Relaxed structures: MgMo3S4

In MgMo3S4, one S atom in 16 (site 3 of 4) was replaced by Se or Sb. All runs used one cell of 32 atoms, in which the atoms and the lattice relaxed.

MgMo3S4 (P-1), relaxed in r2SCAN0+SOC:
{"group": "P-1", "cell": {"a": 6.543, "b": 6.602, "c": 6.666, "alpha": 100.09, "beta": 91.06, "gamma": 98.06}, "sites": [["Mg", "2i", 0.0179, 0.21, 0.3972], ["Mo", "2i", 0.233, 0.4049, 0.0432], ["Mo", "2i", 0.4168, 0.5313, 0.7388], ["Mo", "2i", 0.4589, 0.7691, 0.1031], ["S", "2i", 0.1433, 0.7059, 0.9024], ["S", "2i", 0.203, 0.1736, 0.7101], ["S", "2i", 0.2689, 0.6222, 0.3874], ["S", "2i", 0.3645, 0.1382, 0.2096]]}

MgMo3S4 (P-1), relaxed in HSE06:
{"group": "P-1", "cell": {"a": 6.545, "b": 6.592, "c": 6.658, "alpha": 99.86, "beta": 90.99, "gamma": 98.09}, "sites": [["Mg", "2i", 0.0205, 0.2134, 0.399], ["Mo", "2i", 0.2315, 0.4044, 0.0438], ["Mo", "2i", 0.4165, 0.5312, 0.7364], ["Mo", "2i", 0.4589, 0.7706, 0.1027], ["S", "2i", 0.1445, 0.7057, 0.9016], ["S", "2i", 0.2041, 0.1741, 0.7123], ["S", "2i", 0.2693, 0.6229, 0.3858], ["S", "2i", 0.3651, 0.1385, 0.2106]]}

Se substituting for S (site 3 of 4) in MgMo3S4 (P-1), 1 in 16, relaxed in r2SCAN:
32
Lattice="-1.0558 5.3868 6.5914 -5.6488 -6.5712 0.055 6.4591 -1.1721 6.6014" pbc="T T T"
Mo -2.261 -3.803 1.755
S -1.198 -1.484 1.913
Se -4.57 -2.885 2.645
Mg -0.122 0.918 2.629
Mg -0.003 -2.096 3.992
S -1.263 -4.811 4.09
S 1.092 0.294 4.695
Mo -3.486 -3.958 4.929
S 4.204 -1.839 5.216
S -2.358 -1.851 5.258
Mo -3.339 0.433 5.931
Mo 3.244 0.442 5.922
S 0.184 3.564 5.947
S 1.117 -2.996 5.965
Mo -2.185 2.772 6.311
Mo -1.252 -3.788 6.365
Mo 1.952 -5.142 6.901
Mo 1.022 1.417 6.895
S -0.415 -5.938 7.295
Mo -3.479 -2.81 7.337
Mo 3.112 -2.793 7.28
S -1.35 0.629 7.256
S -4.454 -0.517 8.011
S 2.132 -0.519 7.995
Mo 3.26 1.585 8.341
S -1.337 -2.657 8.558
Mg -0.24 -0.261 9.235
S 1.027 2.446 9.156
Mg -0.22 -3.174 10.716
S 4.256 0.558 10.658
S 0.967 -0.879 11.305
Mo 2.034 1.437 11.461

Se substituting for S (site 3 of 4) in MgMo3S4 (P-1), 1 in 16, relaxed in PBEsol:
32
Lattice="-1.0389 5.3353 6.5484 -5.5988 -6.4647 0.0125 6.4234 -1.1293 6.5434" pbc="T T T"
Mo -2.23 -3.737 1.755
S -1.195 -1.44 1.844
Se -4.527 -2.791 2.581
Mg -0.097 0.944 2.638
Mg -0.015 -2.088 3.908
S -1.246 -4.745 4.043
S 1.104 0.299 4.693
Mo -3.449 -3.871 4.818
S 4.174 -1.786 5.136
S -2.329 -1.792 5.163
S 1.142 -2.917 5.885
Mo -3.299 0.423 5.876
Mo 3.234 0.424 5.882
S 0.211 3.541 5.894
Mo -2.134 2.772 6.239
Mo -1.199 -3.689 6.265
Mo 1.931 -5.043 6.829
Mo 1.003 1.416 6.852
S -0.409 -5.819 7.204
Mo -3.436 -2.694 7.234
Mo 3.103 -2.683 7.191
S -1.344 0.649 7.192
S -4.4 -0.472 7.949
S 2.137 -0.48 7.947
Mo 3.258 1.594 8.311
S -1.315 -2.566 8.417
S 1.043 2.479 9.06
Mg -0.196 -0.172 9.175
Mg -0.216 -3.111 10.559
S 4.24 0.572 10.58
S 0.997 -0.826 11.23
Mo 2.033 1.469 11.318

Se substituting for S (site 3 of 4) in MgMo3S4 (P-1), 1 in 16, relaxed in r2SCAN0+SOC:
32
Lattice="-1.0595 5.3657 6.568 -5.6227 -6.5443 0.0613 6.4252 -1.1703 6.5712" pbc="T T T"
Mo -2.255 -3.784 1.733
S -1.193 -1.48 1.907
Se -4.547 -2.881 2.64
Mg -0.121 0.92 2.619
Mg -0.012 -2.097 3.979
S -1.263 -4.783 4.076
S 1.081 0.295 4.678
Mo -3.473 -3.944 4.933
S -2.354 -1.841 5.248
S 4.179 -1.833 5.2
S 1.103 -2.988 5.946
Mo -3.335 0.449 5.919
Mo 3.22 0.456 5.902
S 0.171 3.547 5.927
Mo -1.267 -3.777 6.348
Mo -2.197 2.758 6.294
Mo 1.953 -5.12 6.872
Mo 1.025 1.415 6.864
Mo 3.096 -2.801 7.247
S -1.347 0.629 7.229
S -0.415 -5.913 7.267
Mo -3.467 -2.815 7.308
S -4.441 -0.517 7.98
S 2.118 -0.52 7.956
Mo 3.234 1.581 8.287
S -1.339 -2.65 8.529
S 1.014 2.425 9.124
Mg -0.241 -0.252 9.202
S 4.225 0.564 10.614
Mg -0.232 -3.176 10.674
S 0.951 -0.876 11.265
Mo 2.016 1.426 11.438

Se substituting for S (site 3 of 4) in MgMo3S4 (P-1), 1 in 16, relaxed in HSE06:
32
Lattice="-1.0552 5.3715 6.5731 -5.6283 -6.5399 0.0473 6.4303 -1.1544 6.5672" pbc="T T T"
Mo -2.254 -3.78 1.739
S -1.201 -1.478 1.887
Se -4.55 -2.864 2.624
Mg -0.105 0.944 2.63
Mg -0.029 -2.109 3.962
S -1.267 -4.78 4.074
S 1.092 0.305 4.69
Mo -3.476 -3.932 4.907
S -2.36 -1.834 5.235
S 4.176 -1.822 5.188
S 1.111 -2.974 5.932
Mo -3.333 0.446 5.917
Mo 3.227 0.456 5.903
S 0.183 3.553 5.925
Mo -1.257 -3.76 6.332
Mo -2.186 2.768 6.289
Mo 1.945 -5.104 6.863
Mo 1.02 1.423 6.867
Mo 3.097 -2.772 7.235
S -1.352 0.64 7.228
S -0.421 -5.895 7.256
Mo -3.469 -2.79 7.295
S -4.436 -0.501 7.978
S 2.127 -0.502 7.957
Mo 3.243 1.593 8.301
S -1.343 -2.636 8.503
S 1.022 2.448 9.113
Mg -0.222 -0.213 9.205
S 4.228 0.575 10.62
Mg -0.242 -3.163 10.654
S 0.962 -0.853 11.271
Mo 2.019 1.448 11.418

Sb substituting for S (site 3 of 4) in MgMo3S4 (P-1), 1 in 16, relaxed in r2SCAN:
32
Lattice="-1.089 5.3732 6.6602 -5.6558 -6.5447 0.0737 6.4736 -1.1922 6.6584" pbc="T T T"
Mo -2.263 -3.789 1.791
S -1.188 -1.482 1.905
Mg -0.099 0.95 2.673
Sb -4.632 -2.772 2.761
Mg -0.033 -2.134 4.015
S -1.262 -4.792 4.157
S 1.098 0.254 4.755
Mo -3.487 -3.96 5.025
S 4.209 -1.848 5.238
S -2.352 -1.851 5.356
S 1.136 -3.023 5.986
Mo -3.372 0.435 6.002
Mo 3.251 0.414 5.994
S 0.174 3.521 6.022
Mo -2.215 2.764 6.359
Mo -1.253 -3.783 6.46
Mo 1.958 -5.153 6.956
Mo 1.01 1.378 6.962
Mo 3.129 -2.796 7.308
S -1.382 0.639 7.342
S -0.42 -5.93 7.392
Mo -3.502 -2.811 7.432
S -4.479 -0.513 8.081
S 2.133 -0.546 8.056
Mo 3.254 1.561 8.411
S -1.383 -2.648 8.652
S 1.008 2.404 9.234
Mg -0.253 -0.265 9.318
S 4.226 0.523 10.766
Mg -0.312 -3.097 10.905
S 0.944 -0.877 11.411
Mo 2.019 1.408 11.551

Sb substituting for S (site 3 of 4) in MgMo3S4 (P-1), 1 in 16, relaxed in PBEsol:
32
Lattice="-1.0639 5.3279 6.6162 -5.6202 -6.4422 0.0196 6.4381 -1.1237 6.5859" pbc="T T T"
Mo -2.234 -3.714 1.768
S -1.191 -1.426 1.819
Sb -4.621 -2.676 2.68
Mg -0.075 0.989 2.687
Mg -0.043 -2.103 3.916
S -1.257 -4.719 4.096
S 1.114 0.269 4.753
Mo -3.454 -3.871 4.903
S 4.165 -1.778 5.138
S -2.334 -1.791 5.24
S 1.148 -2.914 5.899
Mo -3.327 0.421 5.938
Mo 3.245 0.4 5.948
S 0.208 3.508 5.959
Mo -1.202 -3.675 6.341
Mo -2.156 2.77 6.281
Mo 1.919 -5.04 6.863
Mo 0.99 1.389 6.915
Mo 3.118 -2.647 7.191
S -0.424 -5.804 7.274
Mo -3.468 -2.681 7.307
S -1.369 0.659 7.257
S -4.429 -0.455 8.012
S 2.145 -0.485 8.004
Mo 3.259 1.589 8.376
S -1.366 -2.543 8.49
S 1.032 2.455 9.127
Mg -0.216 -0.166 9.247
Mg -0.321 -2.995 10.728
S 4.22 0.572 10.67
S 0.976 -0.81 11.324
Mo 2.013 1.464 11.395

Sb substituting for S (site 3 of 4) in MgMo3S4 (P-1), 1 in 16, relaxed in HSE06:
32
Lattice="-1.0901 5.3455 6.6422 -5.6349 -6.506 0.0739 6.4435 -1.1803 6.6298" pbc="T T T"
Mo -2.259 -3.756 1.785
S -1.183 -1.476 1.874
Mg -0.084 0.937 2.665
Sb -4.61 -2.749 2.752
Mg -0.076 -2.176 3.987
S -1.268 -4.757 4.149
S 1.098 0.265 4.754
Mo -3.483 -3.933 5.018
S 4.188 -1.836 5.209
S -2.358 -1.831 5.349
S 1.131 -3.003 5.955
Mo -3.372 0.448 5.998
Mo 3.232 0.422 5.978
S 0.175 3.505 6.002
Mo -2.213 2.752 6.334
Mo -1.263 -3.755 6.443
Mo 1.944 -5.105 6.929
Mo 1.01 1.378 6.942
Mo 3.121 -2.78 7.259
S -1.389 0.652 7.328
S -0.429 -5.89 7.371
Mo -3.492 -2.794 7.407
S 2.128 -0.54 8.026
S -4.467 -0.496 8.057
Mo 3.237 1.56 8.379
S -1.389 -2.628 8.614
S 1.004 2.397 9.197
Mg -0.235 -0.245 9.287
S 4.196 0.531 10.735
Mg -0.327 -3.095 10.852
S 0.927 -0.859 11.39
Mo 2.005 1.404 11.511
